Relaxed structures: Pd2Au5Zn

The amount of Li in Pd2Au5Zn was varied, by putting it in place of one Au atom (site 2 of 3) in cells of 32 and 16 atoms. In each cell the atoms and the lattice relaxed.

Pd2Au5Zn (Pbam), relaxed in PBEsol:
{"group": "Pbam", "cell": {"a": 5.693, "b": 11.366, "c": 3.943}, "sites": [["Au", "2b", 0, 0, 0.5], ["Au", "4g", 0.2426, 0.1248, 0], ["Au", "4h", 0.0106, 0.7467, 0.5], ["Pd", "4g", 0.2342, 0.3809, 0], ["Zn", "2d", 0, 0.5, 0.5]]}

Pd2Au5Zn (Pbam), relaxed in HISS:
{"group": "Pbam", "cell": {"a": 5.76, "b": 11.498, "c": 3.963}, "sites": [["Au", "2b", 0, 0, 0.5], ["Au", "4g", 0.2376, 0.1259, 0], ["Au", "4h", 0.0159, 0.7472, 0.5], ["Pd", "4g", 0.2282, 0.3827, 0], ["Zn", "2d", 0, 0.5, 0.5]]}

Pd2Au5Zn (Pbam), relaxed in HSE06:
{"group": "Pbam", "cell": {"a": 5.762, "b": 11.505, "c": 3.973}, "sites": [["Au", "2b", 0, 0, 0.5], ["Au", "4g", 0.2394, 0.1255, 0], ["Au", "4h", 0.0137, 0.747, 0.5], ["Pd", "4g", 0.2304, 0.3822, 0], ["Zn", "2d", 0, 0.5, 0.5]]}

Li substituting for Au (site 2 of 3) in Pd2Au5Zn (Pbam), 5% Li, relaxed in r2SCAN:
32
Lattice="-5.7232 0.0226 -3.9644 5.7232 -0.0226 -3.9644 0.0452 -11.4498 0" pbc="T T T"
Au 0.106 -11.41 -5.989
Au 2.785 -8.699 -6.007
Au -0.045 -8.57 -5.975
Au 0.09 -2.891 -5.953
Zn -2.832 0.007 -5.957
Au 2.872 -5.753 -5.943
Zn 0.016 -5.735 -5.943
Au -2.78 -2.801 -5.95
Pd -1.54 -10.132 -3.964
Pd 4.228 -10.103 -3.964
Au 1.405 -10.006 -3.964
Li -4.376 -9.925 -3.964
Au -1.47 -7.17 -3.964
Au 4.259 -7.185 -3.964
Pd -4.378 -7.067 -3.964
Pd 1.347 -7.107 -3.964
Pd -1.313 -4.377 -3.964
Pd 4.409 -4.393 -3.964
Au -4.224 -4.271 -3.964
Au 1.489 -4.311 -3.964
Au -1.343 -1.429 -3.964
Au 4.382 -1.43 -3.964
Pd 1.549 -1.345 -3.964
Pd -4.127 -1.24 -3.964
Au -0.045 -8.57 -1.954
Au 2.872 -5.753 -1.986
Zn 0.016 -5.735 -1.986
Au 0.09 -2.891 -1.976
Au -2.78 -2.801 -1.979
Zn -2.832 0.007 -1.972
Au 0.106 -11.41 -1.939
Au 2.785 -8.699 -1.921

Li substituting for Au (site 2 of 3) in Pd2Au5Zn (Pbam), 5% Li, relaxed in PBEsol:
32
Lattice="-5.668 0.017 -3.9356 5.668 -0.017 -3.9356 0.0339 -11.3415 0" pbc="T T T"
Au 2.755 -8.603 -5.958
Au 0.09 -11.306 -5.942
Au -0.051 -8.493 -5.928
Zn 0.01 -5.68 -5.901
Au 2.839 -5.695 -5.901
Au 0.084 -2.857 -5.909
Au -2.757 -2.786 -5.906
Zn -2.805 0.005 -5.912
Pd -1.514 -10.019 -3.936
Pd 4.188 -9.993 -3.936
Au 1.388 -9.914 -3.936
Li -4.332 -9.843 -3.936
Au -1.457 -7.101 -3.936
Au 4.214 -7.114 -3.936
Pd -4.333 -7.014 -3.936
Pd 1.34 -7.049 -3.936
Pd -1.314 -4.323 -3.936
Au 1.468 -4.268 -3.936
Pd 4.352 -4.337 -3.936
Au -4.192 -4.234 -3.936
Au -1.342 -1.41 -3.936
Au 4.33 -1.413 -3.936
Pd -4.108 -1.259 -3.936
Pd 1.522 -1.344 -3.936
Zn 0.01 -5.68 -1.971
Au 2.839 -5.695 -1.97
Au 0.084 -2.857 -1.963
Au -2.757 -2.786 -1.966
Zn -2.805 0.005 -1.959
Au 0.09 -11.306 -1.929
Au 2.755 -8.603 -1.913
Au -0.051 -8.493 -1.943

Li substituting for Au (site 2 of 3) in Pd2Au5Zn (Pbam), 5% Li, relaxed in HISS:
32
Lattice="-5.7357 0.0289 -3.9603 5.7357 -0.0289 -3.9603 0.0577 -11.4685 0" pbc="T T T"
Au 0.115 -11.431 -5.979
Au 2.775 -8.7 -5.992
Au -0.067 -8.59 -5.96
Zn -2.827 0.002 -5.963
Au 2.881 -5.764 -5.938
Zn 0.02 -5.741 -5.936
Au 0.123 -2.885 -5.946
Au -2.753 -2.817 -5.943
Pd -1.553 -10.149 -3.96
Pd 4.228 -10.135 -3.96
Au 1.396 -10.015 -3.96
Li -4.396 -9.927 -3.96
Au -1.495 -7.187 -3.96
Au 4.251 -7.212 -3.96
Pd -4.406 -7.068 -3.96
Pd 1.335 -7.109 -3.96
Pd -1.288 -4.388 -3.96
Pd 4.444 -4.414 -3.96
Au -4.206 -4.262 -3.96
Au 1.522 -4.305 -3.96
Au 4.421 -1.456 -3.96
Au -1.325 -1.439 -3.96
Pd 1.578 -1.343 -3.96
Pd -4.117 -1.237 -3.96
Au -0.067 -8.59 -1.96
Au 2.881 -5.764 -1.982
Zn 0.02 -5.741 -1.984
Au 0.123 -2.885 -1.975
Au -2.753 -2.817 -1.977
Zn -2.827 0.002 -1.958
Au 0.115 -11.431 -1.942
Au 2.775 -8.7 -1.929

Li substituting for Au (site 2 of 3) in Pd2Au5Zn (Pbam), 5% Li, relaxed in HSE06:
32
Lattice="-5.7378 0.0263 -3.9684 5.7378 -0.0263 -3.9684 0.0526 -11.4765 0" pbc="T T T"
Au 0.111 -11.439 -5.993
Au 2.784 -8.708 -6.007
Au -0.058 -8.595 -5.976
Au 2.881 -5.767 -5.95
Au 0.109 -2.889 -5.957
Au -2.767 -2.818 -5.956
Zn -2.832 0.004 -5.969
Zn 0.018 -5.746 -5.949
Pd -1.543 -10.15 -3.968
Pd 4.237 -10.134 -3.968
Au 1.402 -10.025 -3.968
Li -4.395 -9.938 -3.968
Au -1.486 -7.19 -3.968
Au 4.259 -7.212 -3.968
Pd -4.398 -7.08 -3.968
Pd 1.345 -7.121 -3.968
Pd -1.303 -4.385 -3.968
Pd 4.432 -4.408 -3.968
Au -4.22 -4.271 -3.968
Au 1.51 -4.313 -3.968
Au -1.336 -1.435 -3.968
Au 4.41 -1.449 -3.968
Pd 1.566 -1.349 -3.968
Pd -4.132 -1.248 -3.968
Au -0.058 -8.595 -1.961
Au 2.881 -5.767 -1.986
Zn 0.018 -5.746 -1.988
Au 0.109 -2.889 -1.979
Au -2.767 -2.818 -1.981
Zn -2.832 0.004 -1.968
Au 0.111 -11.439 -1.944
Au 2.784 -8.708 -1.929

Li substituting for Au (site 2 of 3) in Pd2Au5Zn (Pbam), 10% Li, relaxed in r2SCAN:
16
Lattice="0 0 3.9612 5.6958 -0.0349 0 -0.0701 11.3934 0" pbc="T T T"
Pd 4.125 1.315 0
Li 1.287 1.493 0
Au 4.175 4.216 0
Pd 1.287 4.294 0
Pd 4.324 7.011 0
Au 1.419 7.102 0
Au 4.31 9.973 0
Pd 1.515 10.132 0
Au 0.121 0.073 1.981
Au 2.678 2.682 1.981
Au 5.592 2.804 1.981
Au 2.791 5.647 1.981
Zn 5.647 5.639 1.981
Au 0.034 8.537 1.981
Au 2.869 8.578 1.981
Zn 2.833 11.37 1.981

Li substituting for Au (site 2 of 3) in Pd2Au5Zn (Pbam), 10% Li, relaxed in PBEsol:
16
Lattice="0 0 3.9403 5.636 -0.0338 0 -0.0679 11.2766 0" pbc="T T T"
Pd 4.096 1.314 0
Li 1.281 1.472 0
Pd 1.283 4.241 0
Au 4.132 4.175 0
Au 1.404 7.033 0
Pd 4.269 6.952 0
Au 4.262 9.87 0
Pd 1.488 10.008 0
Au 0.114 0.068 1.97
Au 2.655 2.667 1.97
Au 5.532 2.779 1.97
Au 2.762 5.59 1.97
Zn 5.588 5.585 1.97
Au 0.033 8.453 1.97
Au 2.84 8.484 1.97
Zn 2.806 11.253 1.97

Li substituting for Au (site 2 of 3) in Pd2Au5Zn (Pbam), 10% Li, relaxed in HISS:
16
Lattice="0 0 3.9735 5.7045 -0.0481 0 -0.0967 11.3821 0" pbc="T T T"
Pd 4.106 1.295 0
Li 1.258 1.501 0
Au 4.131 4.195 0
Pd 1.243 4.295 0
Pd 4.336 6.986 0
Au 1.432 7.108 0
Au 4.329 9.934 0
Pd 1.525 10.125 0
Au 0.123 0.073 1.987
Au 2.642 2.686 1.987
Au 5.549 2.794 1.987
Au 2.771 5.635 1.987
Zn 5.636 5.626 1.987
Au 0.049 8.536 1.987
Au 2.889 8.55 1.987
Zn 2.843 11.333 1.987

Li substituting for Au (site 2 of 3) in Pd2Au5Zn (Pbam), 10% Li, relaxed in HSE06:
16
Lattice="0 0 3.9736 5.7096 -0.0449 0 -0.09 11.4041 0" pbc="T T T"
Pd 4.124 1.307 0
Li 1.27 1.502 0
Au 4.153 4.208 0
Pd 1.263 4.298 0
Pd 4.333 7.008 0
Au 1.427 7.117 0
Au 4.324 9.963 0
Pd 1.517 10.137 0
Au 0.122 0.072 1.987
Au 2.66 2.691 1.987
Au 5.574 2.8 1.987
Au 2.781 5.647 1.987
Zn 5.646 5.639 1.987
Au 0.04 8.552 1.987
Au 2.883 8.57 1.987
Zn 2.84 11.364 1.987
